Relaxed structures: NaReO4

In NaReO4, every Na atom was replaced by Rb or Ag. Each began in the structure of NaReO4, and the atoms and the lattice relaxed within its symmetry.

NaReO4 (I41/a), relaxed in r2SCAN (VASP):
{"group": "I4_1/a", "origin": 2, "cell": {"a": 5.335, "c": 11.58}, "sites": [["Na", "4a", 0, 0.25, 0.125], ["O", "16f", 0.1368, 0.0169, 0.7098], ["Re", "4b", 0, 0.25, 0.625]]}

AgReO4 (I41/a), held on the lattice of NaReO4, relaxed in r2SCAN (VASP) (doubtful):
{"group": "I4_1/a", "origin": 2, "cell": {"a": 5.335, "c": 11.581}, "sites": [["Ag", "4a", 0, 0.25, 0.125], ["O", "16f", 0.1393, 0.0174, 0.7102], ["Re", "4b", 0, 0.25, 0.625]]}

AgReO4 (I41/a), held on the lattice of NaReO4, relaxed in PBEsol (VASP):
{"group": "I4_1/a", "origin": 2, "cell": {"a": 5.383, "c": 11.546}, "sites": [["Ag", "4a", 0, 0.25, 0.125], ["O", "16f", 0.136, 0.0173, 0.7113], ["Re", "4b", 0, 0.25, 0.625]]}
